Orthorhombic SbVCl8 from first principles

This crystal was derived from SbNbF8 (P-1; itself made from RuF4 by substitution) by replacing F by Cl, then replacing Nb by V.

GPAW relaxed the cell in PBE+D3(BJ), with GPAW's PBE PAW data sets, plane waves to 550 eV, Gaussian smearing of 0.1 eV, D3(BJ) dispersion.

Computing times, on virtual CPUs of a shared server
Method | k-points | One run
PBE+D3(BJ) (GPAW) | 5×7×7 | 3.1 min on 8 CPUs
One run is the wall time to compute the 10-atom cell from scratch, at fixed geometry with those k-points, plus any analysis of its bands, orbitals and charges, which differs between methods.

A machine-learned potential finds that this structure, once disturbed, distorts and gains at least 78 meV per atom. The density of states is a broadened average over interpolated bands, and can be 20% or more from the value at the Fermi level itself. PBE+D3(BJ) often misses the gap of magnetic compounds like this one. The spins were started parallel, and another order may lie lower.

{"space_group": "Cmmm (No. 65)", "abc_angstrom": [7.039, 9.827, 7.179], "angles": [90, 90, 90], "sites": [["Cl", "8o", 0.2611, 0, 0.2697], ["Cl", "4j", 0, 0.2774, 0.5], ["Cl", "4i", 0, 0.2499, 0], ["V", "2c", 0, 0.5, 0.5], ["Sb", "2a", 0, 0, 0]]}

Property | PBE+D3(BJ)
Formation energy (eV/atom) | −0.878
Spin moment per atom (μB) | 0.02
Volume per atom (Å³) | 24.83
Density of states at E_F (states/eV per atom) | 0.44

It has no band gap in PBE+D3(BJ), and the states at the Fermi level are mainly V d and Cl p.